Relaxed structures: Cd4SSe3

In Cd4SSe3, every Cd atom was replaced by Zn or Hg. Each began in the structure of Cd4SSe3, and the atoms and the lattice relaxed within its symmetry.

Hg4SSe3 (Cm), relaxed in PBEsol (VASP):
{"group": "Cm", "cell": {"a": 15.908, "b": 4.302, "c": 7.444, "beta": 117.9}, "sites": [["Hg", "2a", 0.0001, 0, 0.6584], ["Hg", "2a", 0.2499, 0, 0.5813], ["Hg", "2a", 0.2558, 0.5, 0.0913], ["Hg", "2a", 0.4944, 0, 0.169], ["S", "2a", 0.4385, 0.5, 0.2723], ["Se", "2a", 0.1847, 0.5, 0.3505], ["Se", "2a", 0.1897, 0, 0.8578], ["Se", "2a", 0.4386, 0, 0.7711]]}

Hg4SSe3 (Cm), held on the lattice of Cd4SSe3, relaxed in PBEsol (VASP):
{"group": "Cm", "cell": {"a": 15.744, "b": 4.264, "c": 7.38, "beta": 117.95}, "sites": [["Hg", "2a", 0.001, 0, 0.3424], ["Hg", "2a", 0.2501, 0, 0.9204], ["Hg", "2a", 0.2556, 0.5, 0.4192], ["Hg", "2a", 0.493, 0, 0.8178], ["S", "2a", 0.4386, 0.5, 0.6039], ["Se", "2a", 0.1838, 0.5, 0.0181], ["Se", "2a", 0.1906, 0, 0.5233], ["Se", "2a", 0.439, 0, 0.1066]]}
